Computed properties of Mg2Zn3S4O (C2)

Mg2Zn3S4O was modelled from Mg2Zn3O5 (C2; itself made from ZnO by substitution) by replacing 80% of the O by S in an ordered pattern.

How was it computed?
The geometry is from HSE06 (our DFT code, 420 eV cutoff) under symmetry constraints. Values from r2SCAN (our DFT code) and the machine-learned potential MACE-MPA-0+D3(BJ) follow a separate relaxation.

Computing times, on virtual CPUs of a shared AMD EPYC server
Method | k-points | One run
HSE06 (our DFT code) | 4×4×3 | 1.7 min on 1 CPU
r2SCAN (our DFT code) | 7×7×6 | 2.4 min on 1 CPU
r2SCAN+D3(BJ)-ATM (our DFT code) | 7×7×6 | 70 s on 1 CPU
r2SCANh (our DFT code) | 4×4×3 | 69 s on 2 CPUs
MACE-MPA-0+D3(BJ) | n/a | under 1 s on 1 CPU
One run is the wall time to compute the 10-atom cell from scratch, at fixed geometry with those k-points, plus any analysis of its bands, orbitals and charges, which differs between methods. Semilocal runs correct the energies, forces and stresses of HSE06 (our DFT code) and r2SCANh (our DFT code) for a coarse k-mesh, and a single run's time leaves them out.

The formation energy's elemental references include the S8 molecule. The HSE06 k-mesh is coarse, which can put its gap about 0.05 eV off.

What does the calculation predict?
Property | Method and value
Band gap (eV) | HSE06 gives 3.31, r2SCAN gives 2.72
Formation energy (eV/atom) | HSE06 gives −1.339, r2SCAN gives −1.403, MACE-MPA-0+D3(BJ) gives −1.291
Volume per atom (Å³) | HSE06 gives 18.72, r2SCAN gives 18.53, MACE-MPA-0+D3(BJ) gives 18.43
Bulk modulus (GPa) | HSE06 gives 78, r2SCAN gives 80, MACE-MPA-0+D3(BJ) gives 73

In HSE06 the gap is direct. Local-orbital PBEsol in the program CP2K disagrees on the band gap, giving 1.88 eV.

What is known of its stability?
At 0 K, PBEsol in our DFT code finds no imaginary vibration at the zone centre. Its HSE06 energy of mixing from Mg2Zn3O5 and Mg2Zn3S5 in the C2 structure is +24 meV/atom.

Where are the atoms?
The crystal is monoclinic (C2). Its primitive cell in POSCAR format:
Mg2Zn3S4O
1.0
5.9009 -2.6516 0.039
5.9009 2.6516 0.039
-5.8612 0 5.9448
S O Mg Zn
4 1 2 3
Direct
0.4477 0.357 0.6122
0.643 0.5523 0.3878
0.2424 0.1644 0.8081
0.8356 0.7576 0.1919
0.0548 0.9452 0
0.0222 0.3302 0.2595
0.6698 0.9778 0.7405
0.18 0.6389 0.0917
0.7934 0.2066 0.5
0.3611 0.82 0.9083